Hexagonal Sr3Ir2NiO9 from first principles

The starting structure is that of Ba3Ru2NiO9 (P63/mmc), with Ru replaced by Ir, and Ba replaced by Sr.

VASP relaxed the atoms and the lattice in PBE+U, with PBE PAW potentials (O, Ni_pv, Sr_sv, Ir), a 520 eV cutoff, Gaussian smearing of 0.05 eV, U = 6.2 eV on Ni d and 5×5×2 k-points along the computed cell's own vectors. r2SCAN was run once at that geometry, with no U, from the same starting spins. The spins are collinear and spin–orbit coupling is left out, so no moment has an orbital part. An atom's moment is the part within a sphere round it, so the atoms' moments needn't add up to the cell's. In a test, such moments on V to Ni lay typically 0.2 to 0.4 μB from measured ordered moments. In a test, a search of spin orders like the one below ended with antiparallel spins for three in four known antiferromagnets, and with parallel ones for seven in eight ferromagnets.

Computing times, on virtual CPUs of a shared server
Method | k-points | Work | Runs | Total CPU time
PBE+U (VASP) | 5×5×2 | 1 cell of 30 atoms, relaxed | 5 | 8.4 h
r2SCAN (VASP) | 5×5×2 | 1 cell of 30 atoms, fixed geometry | 1 | 2.1 h
A total includes any relaxation, mostly from another method's geometry, and further runs for band edges, spin states, other properties or references, whose cells and meshes can differ.

A machine-learned potential finds that the relaxed structure, once disturbed, distorts and gains about 24 meV per atom or more. In a metal, r2SCAN tends to overstate moments. The PBE+U formation energy is against the pure elements, each relaxed by the same method but with no U on Ni. It includes the fitted corrections of Wang et al. (2021) that the Materials Project uses: −0.687 eV for each O and −2.541 eV for each Ni. In a test on known compounds, such values lay typically 0.05 eV per atom from measured enthalpies, and over 0.18 in one case of ten. It doesn't show whether the crystal is stable against other compounds.

Property | Method and value
Net spin moment of the 30-atom cell | PBE+U gives 0.00 μB, r2SCAN gives 0.00 μB
Formation energy | PBE+U gives −2.050 eV/atom
Volume | PBE+U gives 13.02 Å³ per atom

In PBE+U the state given has antiparallel spins that cancel, and no gap or one of under 0.1 eV. Its spins started with sizes of 3 μB on Ni. The crystal was first relaxed from a start with parallel spins, and one other pattern of signs was then tried at that geometry. That lay 1 meV per atom of Ni below the first state, so it was relaxed in its turn and is the one given. The first had parallel spins, with a net moment of 4.16 μB for this cell. So small a difference leaves the true order open. The relaxation kept the symmetry of the atoms and their starting spins. Any distortions of under 0.02 Å were then averaged out. r2SCAN reached another spin state than PBE+U did.

The crystal is hexagonal (P63/mmc). Its 30-atom cell in fractional coordinates:
a, b, c = 5.646, 5.646, 14.147 Å; α, β, γ = 90°, 90°, 120°
O 0.1702 0.3403 0.9174
O 0.6597 0.8298 0.9174
O 0.1702 0.8298 0.9174
O 0.8298 0.1702 0.4174
O 0.3403 0.1702 0.0826
O 0.8298 0.6597 0.4174
O 0.3403 0.1702 0.4174
O 0.1702 0.3403 0.5826
O 0.1702 0.8298 0.5826
O 0.8298 0.1702 0.0826
O 0.8298 0.6597 0.0826
O 0.6597 0.8298 0.5826
O 0.0064 0.5032 0.75
O 0.5032 0.0064 0.25
O 0.5032 0.4968 0.25
O 0.4968 0.5032 0.75
O 0.4968 0.9936 0.75
O 0.9936 0.4968 0.25
Ni 0 0 0
Ni 0 0 0.5
Sr 0.6667 0.3333 0.9194
Sr 0.3333 0.6667 0.4194
Sr 0.3333 0.6667 0.0806
Sr 0.6667 0.3333 0.5806
Sr 0 0 0.25
Sr 0 0 0.75
Ir 0.6667 0.3333 0.1606
Ir 0.3333 0.6667 0.6606
Ir 0.3333 0.6667 0.8394
Ir 0.6667 0.3333 0.3394

Spin moments in μB, in the same order of atoms:
PBE+U: 0.02 0.02 0.02 −0.02 0.02 −0.02 −0.02 −0.02 −0.02 0.02 0.02 −0.02 0.00 0.00 0.00 0.00 0.00 0.00 1.79 −1.79 0.00 0.00 0.00 0.00 0.00 0.00 0.13 −0.13 0.13 −0.13
r2SCAN: 0.14 0.14 0.14 −0.14 0.14 −0.14 −0.14 −0.14 −0.14 0.14 0.14 −0.14 0.00 0.00 0.00 0.00 0.00 0.00 1.73 −1.73 0.00 0.00 0.00 0.00 0.00 0.00 0.70 −0.70 0.70 −0.70